Relaxed structures: Hf2Zr2NbN5

Films of Hf2Zr2NbN5 with (010) faces were cut to different thicknesses. Each has the bulk's composition, and bare surfaces. Indices refer to the conventional cell of the ordered crystal (Imm2). The in-plane lattice was held at the bulk's, and all atoms relaxed.

Hf2Zr2NbN5 (Imm2), relaxed in r2SCAN:
{"group": "Imm2", "cell": {"a": 3.196, "b": 4.535, "c": 16.023}, "sites": [["Hf", "2a", 0, 0, 0.2028], ["Hf", "2a", 0, 0, 0.6004], ["N", "2b", 0, 0.5, 0.0023], ["N", "2b", 0, 0.5, 0.1983], ["N", "2b", 0, 0.5, 0.3993], ["N", "2b", 0, 0.5, 0.6027], ["N", "2b", 0, 0.5, 0.797], ["Nb", "2a", 0, 0, 0.8013], ["Zr", "2a", 0, 0, 0.3973], ["Zr", "2a", 0, 0, 0.9986]]}

The (010) surface of Hf2Zr2NbN5 (Imm2), 4.5 Å film, relaxed in PBEsol:
20
Lattice="15.9087 0 0 0 3.1751 0 0 0 15.2514" pbc="T T F"
N 12.688 3.172 6.256
Hf 11.175 1.584 6.428
N 6.297 3.172 6.399
Zr 7.854 1.584 6.489
N 0.078 3.172 6.55
N 9.546 3.172 6.457
Zr 14.285 1.584 6.56
Hf 1.627 1.584 6.679
N 3.198 3.172 6.689
Nb 4.841 1.584 6.755
Nb 12.795 3.172 8.496
N 11.152 1.584 8.562
Hf 9.581 3.172 8.572
N 8.032 1.584 8.702
Zr 6.331 3.172 8.691
N 1.591 1.584 8.795
Hf 3.221 3.172 8.823
Zr 15.808 3.172 8.763
N 14.251 1.584 8.853
N 4.734 1.584 8.996

The (010) surface of Hf2Zr2NbN5 (Imm2), 4.5 Å film, relaxed in r2SCAN:
20
Lattice="16.023 0 0 0 3.1962 0 0 0 15.2514" pbc="T T F"
N 12.744 3.193 6.208
Zr 7.907 1.595 6.446
Hf 11.265 1.595 6.399
N 6.371 3.193 6.357
N 9.62 3.193 6.483
Zr 14.354 1.595 6.574
N 0.094 3.193 6.601
Hf 1.638 1.595 6.672
N 3.201 3.193 6.728
Nb 4.908 1.595 6.755
N 11.213 1.595 8.523
Nb 12.919 3.193 8.496
Hf 9.65 3.193 8.579
N 8.106 1.595 8.651
Zr 6.343 3.193 8.678
N 1.608 1.595 8.769
Zr 15.918 3.193 8.805
N 14.383 1.595 8.894
Hf 3.254 3.193 8.852
N 4.733 1.595 9.043

The (010) surface of Hf2Zr2NbN5 (Imm2), 6.8 Å film, relaxed in PBEsol:
30
Lattice="15.9087 0 0 0 3.1751 0 0 0 17.5027" pbc="T T F"
N 0.055 3.171 6.4
N 3.2 3.171 6.439
N 6.295 3.171 6.391
N 9.569 3.171 6.444
N 12.696 3.171 6.4
Hf 1.612 1.583 6.623
Zr 7.917 1.583 6.601
Zr 14.308 1.583 6.63
Nb 4.781 1.583 6.731
Hf 11.159 1.583 6.652
N 1.622 1.583 8.751
N 4.749 1.583 8.751
N 7.983 1.583 8.751
N 11.123 1.583 8.751
N 14.292 1.583 8.751
Hf 3.193 3.171 8.751
Zr 6.369 3.171 8.751
Hf 9.532 3.171 8.751
Nb 12.73 3.171 8.751
Zr 15.9 3.171 8.751
Nb 4.781 1.583 10.772
Hf 1.612 1.583 10.88
Zr 7.917 1.583 10.902
Hf 11.159 1.583 10.851
Zr 14.308 1.583 10.873
N 0.055 3.171 11.103
N 3.2 3.171 11.064
N 6.295 3.171 11.112
N 9.569 3.171 11.059
N 12.696 3.171 11.103

The (010) surface of Hf2Zr2NbN5 (Imm2), 6.8 Å film, relaxed in r2SCAN:
30
Lattice="16.023 0 0 0 3.1962 0 0 0 17.5027" pbc="T T F"
N 0.061 3.192 6.386
N 3.205 3.192 6.436
N 6.346 3.192 6.368
N 9.651 3.192 6.444
N 12.782 3.192 6.368
Hf 1.619 1.594 6.608
Zr 7.969 1.594 6.587
Hf 11.251 1.594 6.644
Zr 14.406 1.594 6.621
Nb 4.819 1.594 6.72
N 1.647 1.594 8.751
N 4.777 1.594 8.751
N 8.046 1.594 8.751
N 11.178 1.594 8.751
N 14.405 1.594 8.751
Zr 0.003 3.192 8.751
Hf 3.219 3.192 8.751
Zr 6.418 3.192 8.751
Hf 9.586 3.192 8.751
Nb 12.815 3.192 8.751
Nb 4.819 1.594 10.783
Hf 1.619 1.594 10.894
Zr 7.969 1.594 10.915
Hf 11.251 1.594 10.859
Zr 14.406 1.594 10.881
N 0.061 3.192 11.117
N 3.205 3.192 11.066
N 6.346 3.192 11.135
N 9.651 3.192 11.059
N 12.782 3.192 11.135

The (010) surface of Hf2Zr2NbN5 (Imm2), 9.0 Å film, relaxed in PBEsol:
40
Lattice="15.9087 0 0 0 3.1751 0 0 0 19.7541" pbc="T T F"
N 6.303 3.17 6.337
N 12.688 3.17 6.329
Zr 7.88 1.582 6.532
N 0.074 3.17 6.452
N 3.203 3.17 6.533
N 9.561 3.17 6.463
Hf 1.631 1.582 6.646
Hf 11.166 1.582 6.582
Zr 14.3 1.582 6.59
Nb 4.817 1.582 6.706
Nb 12.76 3.17 8.642
N 7.981 1.582 8.685
N 11.123 1.582 8.684
Zr 6.326 3.17 8.699
N 1.623 1.582 8.755
N 4.729 1.582 8.848
N 14.29 1.582 8.772
Hf 3.227 3.17 8.825
Hf 9.531 3.17 8.751
Zr 15.875 3.17 8.783
Hf 11.182 1.582 10.929
N 12.683 3.17 10.906
Hf 1.577 1.582 11.004
Zr 7.921 1.582 10.971
N 6.335 3.17 10.982
N 9.577 3.17 10.999
Nb 4.806 1.582 11.112
Zr 14.28 1.582 11.055
N 0.026 3.17 11.069
N 3.168 3.17 11.07
Nb 12.771 3.17 13.048
Hf 9.585 3.17 13.108
N 11.158 1.582 13.221
Hf 3.211 3.17 13.172
Zr 6.346 3.17 13.164
Zr 15.834 3.17 13.222
N 1.607 1.582 13.292
N 8.029 1.582 13.302
N 4.734 1.582 13.425
N 14.257 1.582 13.417

The (010) surface of Hf2Zr2NbN5 (Imm2), 9.0 Å film, relaxed in r2SCAN:
40
Lattice="16.023 0 0 0 3.1962 0 0 0 19.7541" pbc="T T F"
N 12.758 3.191 6.249
N 6.38 3.191 6.264
N 9.641 3.191 6.443
Zr 7.934 1.593 6.478
Hf 11.258 1.593 6.542
N 0.084 3.191 6.465
Hf 1.639 1.593 6.649
Zr 14.381 1.593 6.584
N 3.198 3.191 6.555
Nb 4.887 1.593 6.67
N 8.043 1.593 8.645
Zr 6.347 3.191 8.642
Nb 12.871 3.191 8.592
N 11.19 1.593 8.657
Hf 9.594 3.191 8.724
N 1.639 1.593 8.762
N 14.408 1.593 8.797
Hf 3.258 3.191 8.832
Zr 15.986 3.191 8.8
N 4.734 1.593 8.862
Hf 11.269 1.593 10.922
N 12.746 3.191 10.892
Hf 1.583 1.593 11.03
Zr 7.974 1.593 10.954
N 6.397 3.191 10.957
N 9.651 3.191 10.992
Zr 14.359 1.593 11.112
N 0.031 3.191 11.11
N 3.179 3.191 11.097
Nb 4.859 1.593 11.162
Hf 9.65 3.191 13.105
Nb 12.899 3.191 13.084
N 11.209 1.593 13.199
Hf 3.247 3.191 13.212
Zr 6.37 3.191 13.17
N 1.63 1.593 13.311
N 8.095 1.593 13.289
Zr 15.946 3.191 13.276
N 4.746 1.593 13.505
N 14.391 1.593 13.49
